Triclinic Rb3MnF6 from first principles

The starting structure is Materials Project mp-1113828.

Method
VASP relaxed the atoms and the lattice in PBE+U, with PBE PAW potentials (F, Mn_pv, Rb_sv), a 520 eV cutoff, Gaussian smearing of 0.05 eV, U = 3.9 eV on Mn d and 4×4×4 k-points along the computed cell's own vectors. r2SCAN was run once at that geometry, with no U, from the same starting spins. The spins are collinear and spin–orbit coupling is left out, so no moment has an orbital part. An atom's moment is the part within a sphere round it, so the atoms' moments needn't add up to the cell's. In a test, such moments on V to Ni lay typically 0.2 to 0.4 μB from measured ordered moments. In a test, a search of spin orders like the one below ended with antiparallel spins for three in four known antiferromagnets, and with parallel ones for seven in eight ferromagnets.

Computing times, on virtual CPUs of a shared server
Method | k-points | Work | Runs | Total CPU time
PBE+U (VASP) | 4×4×4 | 1 cell of 10 atoms, relaxed | 41 | 11 h
r2SCAN (VASP) | 4×4×4 | 1 cell of 10 atoms, fixed geometry | 1 | 51 min
A total includes any relaxation, mostly from another method's geometry, and further runs for band edges, spin states, other properties or references, whose cells and meshes can differ.

The PBE+U formation energy is against the pure elements, each relaxed by the same method but with no U on Mn. It includes the fitted corrections of Wang et al. (2021) that the Materials Project uses: −0.462 eV for each F and −1.668 eV for each Mn. In a test on known compounds, such values lay typically 0.05 eV per atom from measured enthalpies, and over 0.18 in one case of ten. It doesn't show whether the crystal is stable against other compounds.

Structure
The crystal is triclinic (P-1). Its 10-atom cell in extended XYZ format, in Å:
10
Lattice="0.0403 4.8011 4.4196 4.5385 -0.0476 4.5075 4.4837 4.8343 0.0071" pbc="T T T"
F 3.858 4.72 1.789
F 7.233 4.912 3.873
F 5.219 4.837 7.127
F 4.667 2.07 4.659
F 4.41 7.488 4.256
F 1.844 4.645 5.043
Mn 0.048 4.786 4.41
Rb 2.19 2.391 2.192
Rb 6.887 7.166 6.723
Rb 4.539 4.779 4.458

Spin moments in μB, in the same order of atoms:
PBE+U: −0.01 0.00 −0.01 0.05 0.05 0.00 3.82 0.00 0.00 0.00
r2SCAN: 0.01 0.01 0.01 0.06 0.06 0.01 3.74 0.00 0.00 0.00

Results
Net spin moment of the 10-atom cell: PBE+U gives 4.00 μB, r2SCAN gives 4.00 μB
Formation energy: PBE+U gives −2.975 eV/atom
Volume: PBE+U gives 19.39 Å³ per atom

In PBE+U the state given has parallel spins, and a gap at the computed k-points. Its spins started with sizes of 5 μB on Mn. The crystal was first relaxed from a start with parallel spins, and two other patterns of signs were then tried at that geometry. The first state was taken further. The nearest other had antiparallel spins that cancel, and lay within 1 meV per atom of Mn of it, above or below. So small a difference leaves the true order open. While the symmetry was kept, the lowest of these states had partly filled d levels and no gap. So it was relaxed again with no symmetry, which lets the d orbitals fill otherwise. That lowered it by 61 meV per atom, and gave the structure and values here. The orders weren't compared again. Any distortions of under 0.02 Å were then averaged out. The crystal started in the space group Fm-3m and ended in P-1. That change may belong to this one state at 0 K, and need not be seen in a sample.